Relaxed structures: GaAlP2

One point defect at a time was put into GaAlP2: Al vacancy (site 3 of 4); P vacancy (site 7 of 8); Al-on-Ga antisite (site 3 of 4). The perfect cell has 48 atoms. Its lattice was held, and the atoms relaxed.

GaAlP2 (P3m1), relaxed in r2SCAN:
{"group": "P3m1", "cell": {"a": 3.855, "c": 25.387}, "sites": [["Al", "1a", 0, 0, 0.625], ["Al", "1c", "2/3", "1/3", 0.0005], ["Al", "1c", "2/3", "1/3", 0.4998], ["Al", "1c", "2/3", "1/3", 0.7503], ["Ga", "1a", 0, 0, 0.1252], ["Ga", "1a", 0, 0, 0.3745], ["Ga", "1a", 0, 0, 0.8751], ["Ga", "1c", "2/3", "1/3", 0.2499], ["P", "1a", 0, 0, 0.0317], ["P", "1a", 0, 0, 0.2812], ["P", "1a", 0, 0, 0.5313], ["P", "1a", 0, 0, 0.7817], ["P", "1c", "2/3", "1/3", 0.1565], ["P", "1c", "2/3", "1/3", 0.4061], ["P", "1c", "2/3", "1/3", 0.6566], ["P", "1c", "2/3", "1/3", 0.9067]]}

GaAlP2 (P3m1), relaxed in r2SCAN+D3(BJ):
{"group": "P3m1", "cell": {"a": 3.838, "c": 25.28}, "sites": [["Al", "1a", 0, 0, 0.375], ["Al", "1b", "1/3", "2/3", 0.2497], ["Al", "1b", "1/3", "2/3", 0.5002], ["Al", "1b", "1/3", "2/3", 0.9995], ["Ga", "1a", 0, 0, 0.1249], ["Ga", "1a", 0, 0, 0.6255], ["Ga", "1a", 0, 0, 0.8748], ["Ga", "1b", "1/3", "2/3", 0.7501], ["P", "1a", 0, 0, 0.2183], ["P", "1a", 0, 0, 0.4687], ["P", "1a", 0, 0, 0.7189], ["P", "1a", 0, 0, 0.9682], ["P", "1b", "1/3", "2/3", 0.0933], ["P", "1b", "1/3", "2/3", 0.3434], ["P", "1b", "1/3", "2/3", 0.5939], ["P", "1b", "1/3", "2/3", 0.8435]]}

A neutral Al vacancy (site 3 of 4) in GaAlP2 (P3m1), 48-atom cell, spin-polarized, relaxed in r2SCAN:
{"group": "P31m", "cell": {"a": 6.677, "c": 25.387}, "sites": [["Al", "1a", 0, 0, 0.4997], ["Al", "1a", 0, 0, 0.9997], ["Al", "2b", "1/3", "2/3", 0.0003], ["Al", "2b", "1/3", "2/3", 0.2503], ["Al", "2b", "1/3", "2/3", 0.4993], ["Al", "3c", 0, 0.3329, 0.3737], ["Ga", "1a", 0, 0, 0.75], ["Ga", "2b", "1/3", "2/3", 0.75], ["Ga", "3c", 0, 0.3312, 0.1262], ["Ga", "3c", 0, 0.3334, 0.6251], ["Ga", "3c", 0, 0.3336, 0.875], ["P", "1a", 0, 0, 0.0932], ["P", "1a", 0, 0, 0.3433], ["P", "1a", 0, 0, 0.5935], ["P", "1a", 0, 0, 0.8437], ["P", "2b", "1/3", "2/3", 0.0943], ["P", "2b", "1/3", "2/3", 0.3435], ["P", "2b", "1/3", "2/3", 0.5934], ["P", "2b", "1/3", "2/3", 0.8435], ["P", "3c", 0, 0.3311, 0.2187], ["P", "3c", 0, 0.3326, 0.468], ["P", "3c", 0, 0.3334, 0.7186], ["P", "3c", 0, 0.3338, 0.9686]]}

A neutral Al vacancy (site 3 of 4) in GaAlP2 (P3m1), 48-atom cell, spin-polarized, relaxed in PBEsol (doubtful):
{"group": "P31m", "cell": {"a": 6.664, "c": 25.322}, "sites": [["Al", "1a", 0, 0, 0.0006], ["Al", "1a", 0, 0, 0.4984], ["Al", "2b", "1/3", "2/3", 0.0024], ["Al", "2b", "1/3", "2/3", 0.2479], ["Al", "2b", "1/3", "2/3", 0.4975], ["Al", "3c", 0, 0.3301, 0.3713], ["Ga", "1a", 0, 0, 0.7502], ["Ga", "2b", "1/3", "2/3", 0.7501], ["Ga", "3c", 0, 0.3292, 0.1294], ["Ga", "3c", 0, 0.3336, 0.6244], ["Ga", "3c", 0, 0.334, 0.8759], ["P", "1a", 0, 0, 0.0939], ["P", "1a", 0, 0, 0.3381], ["P", "1a", 0, 0, 0.5928], ["P", "1a", 0, 0, 0.844], ["P", "2b", "1/3", "2/3", 0.0967], ["P", "2b", "1/3", "2/3", 0.3419], ["P", "2b", "1/3", "2/3", 0.5923], ["P", "2b", "1/3", "2/3", 0.8437], ["P", "3c", 0, 0.3047, 0.2219], ["P", "3c", 0, 0.3317, 0.4663], ["P", "3c", 0, 0.3335, 0.7183], ["P", "3c", 0, 0.3346, 0.9694]]}

A neutral P vacancy (site 7 of 8) in GaAlP2 (P3m1), 48-atom cell, spin-polarized, relaxed in r2SCAN:
{"group": "P31m", "cell": {"a": 6.677, "c": 25.387}, "sites": [["Al", "1a", 0, 0, 0.3744], ["Al", "2b", "1/3", "2/3", 0.3748], ["Al", "3c", 0, 0.6652, 0.2486], ["Al", "3c", 0, 0.6667, 0.5006], ["Al", "3c", 0, 0.6892, 0.9971], ["Ga", "1a", 0, 0, 0.1254], ["Ga", "1a", 0, 0, 0.6263], ["Ga", "1a", 0, 0, 0.883], ["Ga", "2b", "1/3", "2/3", 0.1219], ["Ga", "2b", "1/3", "2/3", 0.6267], ["Ga", "2b", "1/3", "2/3", 0.8751], ["Ga", "3c", 0, 0.6684, 0.7518], ["P", "1a", 0, 0, 0.2183], ["P", "1a", 0, 0, 0.4685], ["P", "1a", 0, 0, 0.7197], ["P", "2b", "1/3", "2/3", 0.2161], ["P", "2b", "1/3", "2/3", 0.4687], ["P", "2b", "1/3", "2/3", 0.7206], ["P", "2b", "1/3", "2/3", 0.9684], ["P", "3c", 0, 0.666, 0.3426], ["P", "3c", 0, 0.6664, 0.5946], ["P", "3c", 0, 0.6702, 0.8458], ["P", "3c", 0, 0.6713, 0.0909]]}

A neutral P vacancy (site 7 of 8) in GaAlP2 (P3m1), 48-atom cell, spin-polarized, relaxed in PBEsol:
{"group": "P31m", "cell": {"a": 6.664, "c": 25.322}, "sites": [["Al", "1a", 0, 0, 0.374], ["Al", "2b", "1/3", "2/3", 0.3745], ["Al", "3c", 0, 0.6642, 0.2476], ["Al", "3c", 0, 0.6666, 0.501], ["Al", "3c", 0, 0.6939, 0.9951], ["Ga", "1a", 0, 0, 0.125], ["Ga", "1a", 0, 0, 0.6266], ["Ga", "1a", 0, 0, 0.8875], ["Ga", "2b", "1/3", "2/3", 0.12], ["Ga", "2b", "1/3", "2/3", 0.6278], ["Ga", "2b", "1/3", "2/3", 0.8757], ["Ga", "3c", 0, 0.6699, 0.7531], ["P", "1a", 0, 0, 0.2178], ["P", "1a", 0, 0, 0.4686], ["P", "1a", 0, 0, 0.7201], ["P", "2b", "1/3", "2/3", 0.2144], ["P", "2b", "1/3", "2/3", 0.4687], ["P", "2b", "1/3", "2/3", 0.722], ["P", "2b", "1/3", "2/3", 0.9686], ["P", "3c", 0, 0.6658, 0.342], ["P", "3c", 0, 0.666, 0.5953], ["P", "3c", 0, 0.673, 0.8473], ["P", "3c", 0, 0.6732, 0.0894]]}

A neutral Al-on-Ga antisite (site 3 of 4) in GaAlP2 (P3m1), 48-atom cell, relaxed in r2SCAN:
{"group": "P31m", "cell": {"a": 6.677, "c": 25.387}, "sites": [["Al", "1a", 0, 0, 0.375], ["Al", "1a", 0, 0, 0.8748], ["Al", "2b", "1/3", "2/3", 0.375], ["Al", "3c", 0, 0.6666, 0.9996], ["Al", "3c", 0, "2/3", 0.5002], ["Al", "3c", 0, 0.6667, 0.2497], ["Ga", "1a", 0, 0, 0.125], ["Ga", "1a", 0, 0, 0.6255], ["Ga", "2b", "1/3", "2/3", 0.125], ["Ga", "2b", "1/3", "2/3", 0.6254], ["Ga", "2b", "1/3", "2/3", 0.8748], ["Ga", "3c", 0, 0.6664, 0.75], ["P", "1a", 0, 0, 0.2184], ["P", "1a", 0, 0, 0.4687], ["P", "1a", 0, 0, 0.7188], ["P", "1a", 0, 0, 0.9683], ["P", "2b", "1/3", "2/3", 0.2184], ["P", "2b", "1/3", "2/3", 0.4687], ["P", "2b", "1/3", "2/3", 0.7188], ["P", "2b", "1/3", "2/3", 0.9683], ["P", "3c", 0, 0.6662, 0.8434], ["P", "3c", 0, 0.6666, 0.0934], ["P", "3c", 0, 0.6667, 0.3434], ["P", "3c", 0, 0.6667, 0.5939]]}

A neutral Al-on-Ga antisite (site 3 of 4) in GaAlP2 (P3m1), 48-atom cell, relaxed in PBEsol:
{"group": "P31m", "cell": {"a": 6.664, "c": 25.322}, "sites": [["Al", "1a", 0, 0, 0.375], ["Al", "1a", 0, 0, 0.8746], ["Al", "2b", "1/3", "2/3", 0.375], ["Al", "3c", 0, 0.6666, 0.9996], ["Al", "3c", 0, 0.6667, 0.5003], ["Al", "3c", 0, 0.6667, 0.2496], ["Ga", "1a", 0, 0, 0.1248], ["Ga", "1a", 0, 0, 0.6256], ["Ga", "2b", "1/3", "2/3", 0.1249], ["Ga", "2b", "1/3", "2/3", 0.6255], ["Ga", "2b", "1/3", "2/3", 0.8747], ["Ga", "3c", 0, 0.6663, 0.75], ["P", "1a", 0, 0, 0.2182], ["P", "1a", 0, 0, 0.4688], ["P", "1a", 0, 0, 0.7189], ["P", "1a", 0, 0, 0.9683], ["P", "2b", "1/3", "2/3", 0.2183], ["P", "2b", "1/3", "2/3", 0.4688], ["P", "2b", "1/3", "2/3", 0.7188], ["P", "2b", "1/3", "2/3", 0.9682], ["P", "3c", 0, 0.6658, 0.8434], ["P", "3c", 0, 0.6665, 0.0934], ["P", "3c", 0, 0.6667, 0.3434], ["P", "3c", 0, 0.6667, 0.5941]]}

A neutral Al-on-Ga antisite (site 3 of 4) in GaAlP2 (P3m1), 48-atom cell, relaxed in r2SCAN+D3(BJ):
{"group": "P31m", "cell": {"a": 6.648, "c": 25.28}, "sites": [["Al", "1a", 0, 0, 0.375], ["Al", "1a", 0, 0, 0.8748], ["Al", "2b", "1/3", "2/3", 0.375], ["Al", "3c", 0, 0.6666, 0.9996], ["Al", "3c", 0, "2/3", 0.5002], ["Al", "3c", 0, 0.6667, 0.2497], ["Ga", "1a", 0, 0, 0.1249], ["Ga", "1a", 0, 0, 0.6255], ["Ga", "2b", "1/3", "2/3", 0.125], ["Ga", "2b", "1/3", "2/3", 0.6254], ["Ga", "2b", "1/3", "2/3", 0.8748], ["Ga", "3c", 0, 0.6664, 0.75], ["P", "1a", 0, 0, 0.2183], ["P", "1a", 0, 0, 0.4687], ["P", "1a", 0, 0, 0.7188], ["P", "1a", 0, 0, 0.9683], ["P", "2b", "1/3", "2/3", 0.2184], ["P", "2b", "1/3", "2/3", 0.4687], ["P", "2b", "1/3", "2/3", 0.7188], ["P", "2b", "1/3", "2/3", 0.9683], ["P", "3c", 0, 0.6661, 0.8434], ["P", "3c", 0, 0.6666, 0.0933], ["P", "3c", 0, 0.6667, 0.3434], ["P", "3c", 0, 0.6667, 0.5939]]}
